Relaxed structures: ScInS2

In ScInS2, every In atom was replaced by Na or K. Each began in the structure of ScInS2, and the atoms and the lattice relaxed within its symmetry.

ScInS2 (R-3m), relaxed in MS-PBEl (VASP):
{"group": "R-3m", "cell": {"a": 3.793, "c": 22.421}, "sites": [["In", "3b", 0, 0, 0.5], ["S", "6c", 0, 0, 0.2694], ["Sc", "3a", 0, 0, 0]]}

ScInS2 (R-3m), relaxed in r2SCAN0 (VASP):
{"group": "R-3m", "cell": {"a": 3.748, "c": 22.412}, "sites": [["In", "3b", 0, 0, 0.5], ["S", "6c", 0, 0, 0.2696], ["Sc", "3a", 0, 0, 0]]}

ScInS2 (R-3m), relaxed in LDA (SIESTA):
{"group": "R-3m", "cell": {"a": 3.664, "c": 21.75}, "sites": [["In", "3b", 0, 0, 0.5], ["S", "6c", 0, 0, 0.2676], ["Sc", "3a", 0, 0, 0]]}

ScNaS2 (R-3m), relaxed in MS-PBEl (VASP):
{"group": "R-3m", "cell": {"a": 3.791, "c": 19.91}, "sites": [["Na", "3b", 0, 0, 0.5], ["S", "6c", 0, 0, 0.2612], ["Sc", "3a", 0, 0, 0]]}

ScNaS2 (R-3m), relaxed in r2SCAN0 (VASP):
{"group": "R-3m", "cell": {"a": 3.748, "c": 19.672}, "sites": [["Na", "3b", 0, 0, 0.5], ["S", "6c", 0, 0, 0.2607], ["Sc", "3a", 0, 0, 0]]}

ScNaS2 (R-3m), relaxed in LDA (SIESTA):
{"group": "R-3m", "cell": {"a": 3.684, "c": 19.357}, "sites": [["Na", "3b", 0, 0, 0.5], ["S", "6c", 0, 0, 0.2604], ["Sc", "3a", 0, 0, 0]]}

ScKS2 (R-3m), relaxed in MS-PBEl (VASP):
{"group": "R-3m", "cell": {"a": 3.869, "c": 22.079}, "sites": [["K", "3b", 0, 0, 0.5], ["S", "6c", 0, 0, 0.2696], ["Sc", "3a", 0, 0, 0]]}

ScKS2 (R-3m), relaxed in r2SCAN0 (VASP):
{"group": "R-3m", "cell": {"a": 3.818, "c": 21.767}, "sites": [["K", "3b", 0, 0, 0.5], ["S", "6c", 0, 0, 0.269], ["Sc", "3a", 0, 0, 0]]}

ScKS2 (R-3m), relaxed in LDA (SIESTA):
{"group": "R-3m", "cell": {"a": 3.742, "c": 21.272}, "sites": [["K", "3b", 0, 0, 0.5], ["S", "6c", 0, 0, 0.2681], ["Sc", "3a", 0, 0, 0]]}

ScNaS2 (R-3m), held on the lattice of ScInS2, relaxed in r2SCAN (VASP):
{"group": "R-3m", "cell": {"a": 3.758, "c": 22.295}, "sites": [["Na", "3b", 0, 0, 0.5], ["S", "6c", 0, 0, 0.2663], ["Sc", "3a", 0, 0, 0]]}

ScNaS2 (R-3m), held on the lattice of ScInS2, relaxed in PBEsol (Quantum ESPRESSO):
{"group": "R-3m", "cell": {"a": 3.689, "c": 21.939}, "sites": [["Na", "3b", 0, 0, 0.5], ["S", "6c", 0, 0, 0.2657], ["Sc", "3a", 0, 0, 0]]}

ScNaS2 (R-3m), held on the lattice of ScInS2, relaxed in MS-PBEl (VASP):
{"group": "R-3m", "cell": {"a": 3.793, "c": 22.422}, "sites": [["Na", "3b", 0, 0, 0.5], ["S", "6c", 0, 0, 0.2666], ["Sc", "3a", 0, 0, 0]]}

ScNaS2 (R-3m), held on the lattice of ScInS2, relaxed in r2SCAN0 (VASP):
{"group": "R-3m", "cell": {"a": 3.748, "c": 22.413}, "sites": [["Na", "3b", 0, 0, 0.5], ["S", "6c", 0, 0, 0.2668], ["Sc", "3a", 0, 0, 0]]}

ScNaS2 (R-3m), held on the lattice of ScInS2, relaxed in HSE06 (VASP):
{"group": "R-3m", "cell": {"a": 3.755, "c": 22.377}, "sites": [["Na", "3b", 0, 0, 0.5], ["S", "6c", 0, 0, 0.2669], ["Sc", "3a", 0, 0, 0]]}

ScNaS2 (R-3m), held on the lattice of ScInS2, relaxed in LDA (SIESTA):
{"group": "R-3m", "cell": {"a": 3.664, "c": 21.75}, "sites": [["Na", "3b", 0, 0, 0.5], ["S", "6c", 0, 0, 0.2654], ["Sc", "3a", 0, 0, 0]]}
